Crystal record: Ta4ZrVN6 (P-6)

This crystal was built from Ta4NbVN6 (P-6; itself made from TaN by substitution) by replacing Nb by Zr.

How was it computed?
r2SCAN: meta-GGA DFT (our DFT code), gave the structure
PBEsol: plane-wave DFT (our DFT code), relaxed for itself

Computing times, on virtual CPUs of a shared AMD EPYC server
Method | k-points | One run
r2SCAN (our DFT code) | 8×8×6 | 80 s on 1 CPU
PBEsol (our DFT code) | 8×8×6 | 48 s on 1 CPU
rMS-RPBEl (VASP) | 8×8×6 | not given
r2SCAN+SOC (our DFT code) | 8×8×6 | 84 s on 2 CPUs
HSE06 (our DFT code) | 8×8×6 | 71 s on 8 CPUs
PBEsol+DMFT (w2dynamics) | 8×8×6 | not given
One run is the wall time to compute the 12-atom cell from scratch, at fixed geometry with those k-points, plus any analysis of its bands, orbitals and charges, which differs between methods. DMFT's k-points and times are for primitive cells, which can have fewer atoms, and one run covers its bands and all the iterations of its loop.

The resistivity is only the part that phonons cause in a perfect, ordered crystal, by the Boltzmann equation with harmonic phonons and no thermal expansion. In tests, half of 74 compounds measured 1.1 to 2 times r2SCAN's value, or 1.2 to 2.1 times PBEsol's, in part from their defects. A quarter measured more, carbides often several times as much, and a few about a third less than was computed. Spin-orbit coupling is left out, and can matter with Ta: in tests with Ta, W, Re, Ir and Pt, leaving it out put the resistivity 4 to 36% low. The mean over directions is the inverse of the mean conductivity, and is near a polycrystal's value.

Where are the atoms?
The crystal is hexagonal (P-6). Its primitive cell in POSCAR format:
Ta4ZrVN6
1.0
5.1923 0 0
-2.5962 4.4967 0
0 0 5.7935
N V Zr Ta
6 1 1 4
Direct
0.0617 0.3425 0.7397
0.2808 0.9383 0.7397
0.6575 0.7192 0.7397
0.0617 0.3425 0.2603
0.2808 0.9383 0.2603
0.6575 0.7192 0.2603
0.3333 0.6667 0.5
0 0 0
0.6667 0.3333 0.7502
0.3333 0.6667 0
0.6667 0.3333 0.2498
0 0 0.5

What does the calculation predict?
Formation energy (eV/atom): r2SCAN gives −1.381, PBEsol gives −1.368
Volume per atom (Å³): r2SCAN gives 11.27, PBEsol gives 11.09
Resistivity from phonons at 300 K (mean over directions), in μΩ cm: r2SCAN gives 24.9, PBEsol gives 20.6
Bulk modulus (GPa): PBEsol gives 301

It has no band gap in r2SCAN. It has none in HSE06 either. Dynamical mean-field theory (PBEsol+DMFT in w2dynamics; U = 5.8 eV and J = 0.64 eV on V d; a static U of 6 eV on N p) describes the paramagnet at 600 K. Such results depend on U and J, and some true Mott insulators stay metals. The paramagnet is a Fermi liquid. It has a mass enhancement of 1.1 and no large unscreened d moment.

What is known of its stability?
At 0 K, r2SCAN finds no imaginary vibration in a supercell of 96 atoms.